Relaxed structures: Mg3CrN4

The amount of Si in Mg3CrN4 was varied, by putting it in place of one N atom (site 1 of 3) in cells of 32 and 16 atoms. In each cell the atoms and the lattice relaxed.

Mg3CrN4 (Pmn21), relaxed in vdW-DF3-opt2 (Quantum ESPRESSO):
{"group": "Pmn2_1", "cell": {"a": 6.571, "b": 5.693, "c": 5.174}, "sites": [["Cr", "2a", 0, 0.826, 0.4899], ["Mg", "2a", 0, 0.1528, 0.0004], ["Mg", "4b", 0.2472, 0.3284, 0.4986], ["N", "2a", 0, 0.1185, 0.5932], ["N", "2a", 0, 0.8218, 0.1569], ["N", "4b", 0.2222, 0.6819, 0.5948]]}

Si substituting for N (site 1 of 3) in Mg3CrN4 (Pmn21), 6.25% Si, spin-polarized, relaxed in r2SCAN (our DFT code):
32
Lattice="0.05 -5.8637 -5.2087 0.0438 5.911 -5.2611 6.4397 0.0202 -5.2923" pbc="T T T"
N 4.7 -1.839 -11.286
N 3.337 0.793 -10.993
N 4.779 3.99 -10.62
Mg 4.861 -3.798 -10.491
Cr 3.476 -0.909 -10.532
Mg 4.973 1.836 -10.289
Si 5.761 -0.692 -8.754
N 3.901 -0.981 -8.666
N 4.976 -4.094 -8.418
N 1.538 1.908 -8.389
Mg 1.847 -1.869 -8.317
N 0.157 -0.632 -8.237
N 4.943 2.032 -8.229
Mg 4.798 4.069 -8.245
Mg 3.191 -5.063 -7.831
Mg 3.272 0.864 -7.776
Cr 0.084 1.098 -7.846
Cr 6.412 1.343 -7.734
Mg 1.545 3.843 -7.623
Mg 4.624 -2.408 -7.334
N 0.078 1.195 -6.156
N 2.012 -1.87 -6.052
Mg 0.149 -0.91 -5.999
N 0.086 -4.714 -5.945
N 3.27 0.666 -5.693
N 1.818 4.027 -5.47
Mg 1.755 -3.82 -5.214
Cr 3.198 -1.004 -5.168
Mg 1.686 1.945 -5.195
Mg 0.073 5.152 -5.22
N 2.894 -1.048 -3.474
N 1.451 1.918 -3.128

Si substituting for N (site 1 of 3) in Mg3CrN4 (Pmn21), 6.25% Si, spin-polarized, relaxed in PBEsol (our DFT code):
32
Lattice="0.052 -5.849 -5.213 0.0475 5.8991 -5.2687 6.4317 0.0224 -5.3019" pbc="T T T"
N 4.689 -1.797 -11.292
N 3.336 0.772 -11.002
N 4.791 3.98 -10.628
Mg 4.866 -3.768 -10.509
Cr 3.452 -0.91 -10.518
Mg 4.979 1.831 -10.286
Si 5.756 -0.685 -8.791
N 3.881 -0.994 -8.693
N 4.968 -4.086 -8.436
N 1.539 1.91 -8.406
Mg 1.847 -1.877 -8.281
Mg 4.79 4.064 -8.26
N 0.164 -0.636 -8.245
N 4.924 2.031 -8.231
Cr 0.087 1.096 -7.86
Mg 3.18 -5.05 -7.843
Mg 3.265 0.863 -7.786
Cr 6.403 1.329 -7.744
Mg 1.539 3.844 -7.652
Mg 4.627 -2.406 -7.334
N 0.079 1.198 -6.165
N 2.024 -1.868 -6.08
Mg 0.165 -0.906 -6.008
N 0.096 -4.703 -5.949
N 3.282 0.673 -5.705
N 1.838 4.038 -5.486
Mg 1.759 -3.795 -5.22
Cr 3.206 -0.996 -5.181
Mg 1.692 1.932 -5.204
Mg 0.072 5.153 -5.214
N 2.882 -1.044 -3.49
N 1.446 1.913 -3.15

Si substituting for N (site 1 of 3) in Mg3CrN4 (Pmn21), 12.5% Si, relaxed in r2SCAN (our DFT code):
16
Lattice="0 0.0398 5.3947 0 5.9519 0.0444 -6.5751 0 0" pbc="T T T"
Mg -4.886 1.959 0.126
Mg -1.689 1.959 0.126
Cr -3.288 4.907 0.114
N -3.288 4.87 1.886
Si 0 5.313 2.017
N -5.028 1.92 2.213
N -1.547 1.92 2.213
Mg -3.288 0.78 2.788
Cr 0 1.414 2.864
Mg -4.725 3.8 2.877
Mg -1.851 3.8 2.877
N 0 1.332 4.559
Mg 0 5.13 4.839
N -3.288 0.682 4.94
N -4.685 4.077 4.929
N -1.89 4.077 4.929

Si substituting for N (site 1 of 3) in Mg3CrN4 (Pmn21), 12.5% Si, relaxed in PBEsol (our DFT code):
16
Lattice="0 0.045 5.3989 0 5.9503 0.0501 -6.5438 0 0" pbc="T T T"
Mg -4.864 1.964 0.133
Mg -1.68 1.964 0.133
Cr -3.272 4.91 0.12
N -3.272 4.871 1.891
Si 0 5.323 1.996
N -4.999 1.913 2.216
N -1.544 1.913 2.216
Mg -3.272 0.774 2.801
Cr 0 1.414 2.87
Mg -4.708 3.794 2.887
Mg -1.835 3.794 2.887
N 0 1.333 4.568
Mg 0 5.138 4.826
N -3.272 0.69 4.949
N -4.672 4.085 4.942
N -1.872 4.085 4.942

Si substituting for N (site 1 of 3) in Mg3CrN4 (Pmn21), 12.5% Si, relaxed in vdW-DF3-opt2 (Quantum ESPRESSO):
16
Lattice="0 0.0405 5.4177 0 5.9601 0.0453 -6.5817 0 0" pbc="T T T"
Mg -4.893 1.968 0.129
Mg -1.689 1.968 0.129
Cr -3.291 4.92 0.116
N -3.291 4.881 1.898
Si 0 5.315 2.008
N -5.028 1.916 2.219
N -1.554 1.916 2.219
Mg -3.291 0.784 2.806
Cr 0 1.411 2.877
Mg -4.731 3.801 2.894
Mg -1.85 3.801 2.894
N 0 1.328 4.586
Mg 0 5.139 4.85
N -3.291 0.694 4.961
N -4.699 4.085 4.953
N -1.882 4.085 4.953
